Computed properties of CeC6 (Pm-3m)

CeC6 was modelled from LaC6 (Pm-3m; itself made from LaB6 by substitution) by replacing La by Ce.

PBEsol: plane-wave DFT (VASP), gave the structure
PET-OMat-S: machine-learned potential, relaxed for itself
r2SCAN: meta-GGA DFT (GPAW), at the PBEsol geometry
RPBE: plane-wave DFT (GPAW), relaxed for itself

Computing times, on virtual CPUs of a shared server
Method | k-points | One run
PBEsol (VASP) | 9×9×9 | not given
RPBE (GPAW) | 9×9×9 | 70 s on 2 CPUs
r2SCAN (GPAW) | 9×9×9 | 3.7 min on 2 CPUs
PET-OMat-S | n/a | under 1 s on 1 CPU
One run is the wall time to compute the 7-atom cell from scratch, at fixed geometry with those k-points, plus any analysis of its bands, orbitals and charges, which differs between methods.

A machine-learned potential finds that this structure, once disturbed, distorts and gains at least 1247 meV per atom. The density of states is a broadened average over interpolated bands, and can be 20% or more from the value at the Fermi level itself. The formation energy's elemental references include diamond-cubic C. PBEsol: Without U the 4f levels lie too near the Fermi level. Bulk CeC6 was computed with parallel spins. At its relaxed geometry under PBEsol, the lower of two antiparallel starts ends within 15 meV per magnetic atom, so the true order is left open.

{"space_group": "Pm-3m (No. 221)", "abc_angstrom": [3.982, 3.982, 3.982], "angles": [90, 90, 90], "sites": [["C", "6f", 0.1658, 0.5, 0.5], ["Ce", "1a", 0, 0, 0]]}

Property | PBEsol | PET-OMat-S | r2SCAN | RPBE
Formation energy (eV/atom) | 1.904 | 1.776 | n/a | 1.834
Spin moment per atom (μB) | 0.13 | n/a | 0.20 | 0.15
Volume per atom (Å³) | 9.02 | 9.58 | n/a | 10.34
Density of states at E_F (states/eV per atom) | 1.23 | n/a | 1.07 | 1.41

It has no band gap in PBEsol, and the states at the Fermi level are mainly Ce f.

At 0 K, PET-OMat-S finds it unstable, with imaginary vibration at the zone centre (down to 559i cm⁻¹). In PBEsol it is unstable against its elements.